Crystal record: Be3Zn4Te7 (R3m)

The starting structure is that of ZnTe (F-43m), with 3/7 of the Zn replaced by Be in one ordered arrangement.

Structure relaxed by r2SCAN in our DFT code. Relaxed separately: PBEsol (our DFT code) and the machine-learned potential PET-OMat-S.

Computing times, on virtual CPUs of a shared AMD EPYC server
Method | k-points | One run
r2SCAN (our DFT code) | 7×7×7 | 2.7 min on 2 CPUs
r2SCAN (VASP) | 7×7×7 | not given
PBEsol (our DFT code) | 7×7×7 | 3.3 min on 1 CPU
SCAN (VASP) | 7×7×7 | not given
MS1 (VASP) | 7×7×7 | not given
r2SCAN0 (our DFT code) | 3×3×3 | 2.8 min on 2 CPUs
HSE06 (VASP) | 3×3×3 | not given
PET-OMat-S | n/a | under 1 s on 1 CPU
One run is the wall time to compute the 14-atom cell from scratch, at fixed geometry with those k-points, plus any analysis of its bands, orbitals and charges, which differs between methods. Semilocal runs correct the energies, forces and stresses of r2SCAN0 (our DFT code) and HSE06 (VASP) for a coarse k-mesh, and a single run's time leaves them out.

Trigonal, R3m (No. 160, hexagonal axes), with a = 4.188 Å, c = 72.028 Å
Be 3a (0, 0, 0.4971), 3a (0, 0, 0.7858), 3a (0, 0, 0.0745)
Zn 3a (0, 0, 0.6442), 3a (0, 0, 0.9276), 3a (0, 0, 0.2110), 3a (0, 0, 0.3608)
Te 3a (0, 0, 0.9641), 3a (0, 0, 0.2475), 3a (0, 0, 0.5310), 3a (0, 0, 0.8199), 3a (0, 0, 0.1086), 3a (0, 0, 0.3974), 3a (0, 0, 0.6807)

Be has 4 Te at 2.44 to 2.54 Å; Zn has 4 Te at 2.60 to 2.64 Å.

At 0 K, PBEsol finds no imaginary vibration at the zone centre.

Method | Formation energy (eV/atom) | Bulk modulus (GPa) | Shear modulus (GPa)
r2SCAN | −0.494 | n/a | n/a
PBEsol | −0.352 | 54 | 29
PET-OMat-S | −0.403 | 48 | 27